Ga2AlB3As6 (Amm2)

Ga2AlB3As6 was modelled from Ga2AlB3N6 (Amm2; itself made from BN by substitution) by replacing N by As.

How was it computed?
PBE+D3(BJ): plane-wave DFT (VASP), gave the structure
r2SCAN+D3(BJ): meta-GGA DFT (VASP), at the PBE+D3(BJ) geometry

Computing times, on virtual CPUs of a shared server
Method | k-points | One run
PBE+D3(BJ) (VASP) | 9×9×5 | 3.7 min on 4 CPUs
r2SCAN+D3(BJ) (VASP) | 9×9×5 | 5.9 min on 8 CPUs
One run is the wall time to compute the 12-atom cell from scratch, at fixed geometry with those k-points, plus any analysis of its bands, orbitals and charges, which differs between methods.

A machine-learned potential finds that this structure, once disturbed, distorts and gains at least 607 meV per atom. The density of states is a broadened average over interpolated bands, and can be 20% or more from the value at the Fermi level itself. The orbitals' densities at the program's own Fermi level add up to more than the PBE+D3(BJ) density of states. Two such values in three are over 10% too low, and some by half. A review of the runs doubts the density of states, as the average over energy may be centred away from the program's own Fermi level.

Where are the atoms?
data_Ga2AlB3As6
_symmetry_space_group_name_H-M 'Amm2'
_symmetry_Int_Tables_number 38
_cell_length_a 7.205
_cell_length_b 3.786
_cell_length_c 19.667
_cell_angle_alpha 90
_cell_angle_beta 90
_cell_angle_gamma 90
loop_
_atom_site_label
_atom_site_fract_x
_atom_site_fract_y
_atom_site_fract_z
B1 0.5 0 0.1112
B2 0.5 0 0.7778
B3 0.5 0 0.4446
As1 0 0 0.1111
As2 0.5 0 0.5556
As3 0 0 0.7777
As4 0.5 0 0.2223
As5 0 0 0.4442
As6 0.5 0 0.8891
Al1 0 0 0.9997
Ga1 0 0 0.6668
Ga2 0 0 0.3332

What does the calculation predict?
Band gap (eV): PBE+D3(BJ) gives 0.00, r2SCAN+D3(BJ) gives 0.14
Formation energy (eV/atom): PBE+D3(BJ) gives 0.712
Volume per atom (Å³): PBE+D3(BJ) gives 22.35
Density of states within 0.4 eV of E_F (states/eV per atom): PBE+D3(BJ) gives 0.07

It has no band gap in PBE+D3(BJ), and the states at the Fermi level are mainly As p and B s.

What is known of its stability?
In PBE+D3(BJ) it is unstable against its elements.